Relaxed structures: Y3ScO6

In Y3ScO6, one Y atom in 9 (site 2 of 3) was replaced by La or Hf. All runs used one cell of 30 atoms, in which the atoms and the lattice relaxed.

La substituting for Y (site 2 of 3) in Y3ScO6 (R3), 1 in 9, relaxed in PBE (Quantum ESPRESSO):
30
Lattice="-2.8679 4.9673 0 2.8679 4.9673 0 0 0 -14.8993" pbc="T T T"
Y 0 3.312 -14.507
O 0.859 5.227 -13.727
O -1.639 6.577 -13.727
O 0.779 8.065 -13.727
Y 0 0 -12.801
Y 0 6.623 -12.021
O -0.75 1.586 -11.226
O 1.87 3.525 -11.226
O -1.119 4.824 -11.226
Sc 0 3.312 -10.299
La 0 0 -9.408
O 0.966 2.048 -8.753
O -1.577 3.107 -8.753
O 0.611 4.78 -8.753
Y 0 6.623 -7.763
Y 0 3.312 -7.046
O -0.996 5.175 -6.193
O 1.752 6.484 -6.193
O -0.756 8.21 -6.193
Sc 0 0 -5.227
Y 0 6.623 -4.55
O 0.798 1.437 -3.752
O -2.022 3.558 -3.752
O 1.225 4.94 -3.752
Y 0 3.312 -2.848
Y 0 0 -2.037
O -0.971 1.878 -1.242
O 1.727 3.187 -1.242
O -0.756 4.869 -1.242
Sc 0 6.623 -0.306

Hf substituting for Y (site 2 of 3) in Y3ScO6 (R3), 1 in 9, spin-polarized, relaxed in PBE (Quantum ESPRESSO):
30
Lattice="-2.8349 4.9103 0 2.8349 4.9103 0 0 0 -14.9218" pbc="T T T"
Y 0 3.274 -14.566
O 0.827 5.146 -13.695
O -1.627 6.531 -13.695
O 0.8 7.964 -13.695
Y 0 0 -12.82
Y 0 6.547 -12.009
O -0.775 1.458 -11.1
O 1.96 3.51 -11.1
O -1.185 4.853 -11.1
Sc 0 3.274 -10.189
Hf 0 0 -9.662
O 0.753 1.74 -8.751
O -1.704 3.388 -8.751
O 0.951 4.692 -8.751
Y 0 6.547 -7.87
Y 0 3.274 -7.046
O -0.951 5.134 -6.236
O 1.7 6.43 -6.236
O -0.749 8.077 -6.236
Sc 0 0 -5.31
Y 0 6.547 -4.618
O 0.775 1.424 -3.793
O -1.989 3.527 -3.793
O 1.214 4.869 -3.793
Y 0 3.274 -2.888
Y 0 0 -2.096
O -0.97 1.848 -1.242
O 1.72 3.146 -1.242
O -0.75 4.827 -1.242
Sc 0 6.547 -0.302
